Relaxed structures: HfTiGeSi3

A uniaxial stress strained HfTiGeSi3 along [100]. Positive strain is tensile. Indices refer to the conventional cell of the ordered crystal (C2). The atoms and the rest of the lattice relaxed, so that the only stress is the imposed one.

HfTiGeSi3 (C2), -1% uniaxial strain along [100], relaxed in PBEsol:
{"group": "C2", "cell": {"a": 4.888, "b": 8.451, "c": 5.019, "beta": 119.05}, "sites": [["Ge", "2b", 0, 0.5868, 0.5], ["Hf", "2b", 0, 0.2501, 0.5], ["Si", "2a", 0, 0.1605, 0], ["Si", "2a", 0, 0.8431, 0], ["Si", "2b", 0, 0.9112, 0.5], ["Ti", "2a", 0, 0.4984, 0]]}

HfTiGeSi3 (C2), -0.5% uniaxial strain along [100], relaxed in PBEsol:
{"group": "C2", "cell": {"a": 4.913, "b": 8.447, "c": 5.02, "beta": 119.21}, "sites": [["Ge", "2b", 0, 0.5868, 0.5], ["Hf", "2b", 0, 0.2501, 0.5], ["Si", "2a", 0, 0.1607, 0], ["Si", "2a", 0, 0.8429, 0], ["Si", "2b", 0, 0.9112, 0.5], ["Ti", "2a", 0, 0.4984, 0]]}

HfTiGeSi3 (C2), +0.5% uniaxial strain along [100], relaxed in PBEsol:
{"group": "C2", "cell": {"a": 4.962, "b": 8.439, "c": 5.023, "beta": 119.53}, "sites": [["Ge", "2b", 0, 0.5868, 0.5], ["Hf", "2b", 0, 0.2499, 0.5], ["Si", "2a", 0, 0.1612, 0], ["Si", "2a", 0, 0.8424, 0], ["Si", "2b", 0, 0.9112, 0.5], ["Ti", "2a", 0, 0.4984, 0]]}

HfTiGeSi3 (C2), +1% uniaxial strain along [100], relaxed in PBEsol:
{"group": "C2", "cell": {"a": 4.987, "b": 8.435, "c": 5.025, "beta": 119.69}, "sites": [["Ge", "2b", 0, 0.5868, 0.5], ["Hf", "2b", 0, 0.2499, 0.5], ["Si", "2a", 0, 0.1615, 0], ["Si", "2a", 0, 0.8422, 0], ["Si", "2b", 0, 0.9113, 0.5], ["Ti", "2a", 0, 0.4984, 0]]}

HfTiGeSi3 (C2), +1% uniaxial strain along [100], other dimensions held, relaxed in PBEsol:
{"group": "C2", "cell": {"a": 4.987, "b": 8.442, "c": 5.034, "beta": 119.61}, "sites": [["Ge", "2b", 0, 0.5869, 0.5], ["Hf", "2b", 0, 0.2499, 0.5], ["Si", "2a", 0, 0.1613, 0], ["Si", "2a", 0, 0.8422, 0], ["Si", "2b", 0, 0.9112, 0.5], ["Ti", "2a", 0, 0.4984, 0]]}
